Relaxed structures: TaSi2

Films of TaSi2 with (0001) faces were cut to different thicknesses. Each has the bulk's composition, and bare surfaces. The in-plane lattice was held at the bulk's, and all atoms relaxed.

The (0001) surface of TaSi2 (P6422), 4.4 Å film, relaxed in PBE (VASP):
6
Lattice="4.8075 0 0 -2.4038 4.1634 0 0 0 15.2008" pbc="T T F"
Si 3.741 0.772 6.399
Si -1.337 3.391 6.399
Ta 1.202 2.082 6.743
Ta 2.404 0 8.458
Si -0.135 1.31 8.802
Si 2.539 2.854 8.802

The (0001) surface of TaSi2 (P6422), 6.6 Å film, relaxed in PBE (VASP):
9
Lattice="4.8075 0 0 -2.4038 4.1634 0 0 0 17.4017" pbc="T T F"
Si 3.588 0.737 6.427
Si -1.185 3.426 6.427
Ta 1.202 2.082 6.584
Ta 2.404 0 8.701
Si 0 1.297 8.701
Si 2.404 2.866 8.701
Ta -1.202 2.082 10.817
Si 1.219 0.737 10.975
Si 1.185 3.426 10.975

The (0001) surface of TaSi2 (P6422), 8.8 Å film, relaxed in PBE (VASP):
12
Lattice="4.8075 0 0 -2.4038 4.1634 0 0 0 19.6025" pbc="T T F"
Si 3.563 0.731 6.419
Si -1.159 3.432 6.419
Ta 1.202 2.082 6.566
Ta 2.404 0 8.726
Si 0.016 1.317 8.682
Si 2.387 2.847 8.682
Si 1.132 0.673 10.92
Ta -1.202 2.082 10.876
Si 1.272 3.491 10.92
Ta 1.202 2.082 13.036
Si 3.552 0.712 13.184
Si -1.148 3.451 13.184

The (0001) surface of TaSi2 (P6422), 11.0 Å film, relaxed in PBE (VASP):
15
Lattice="4.8075 0 0 -2.4038 4.1634 0 0 0 21.8033" pbc="T T F"
Si 3.56 0.722 6.404
Si -1.156 3.441 6.404
Ta 1.202 2.082 6.575
Ta 2.404 0 8.71
Si 0.001 1.307 8.676
Si 2.402 2.856 8.676
Si 1.157 0.668 10.902
Ta -1.202 2.082 10.902
Si 1.247 3.496 10.902
Si 3.675 0.652 13.127
Ta 1.202 2.082 13.093
Si -1.271 3.511 13.127
Ta 2.404 0 15.228
Si -0.002 1.441 15.399
Si 2.405 2.722 15.399
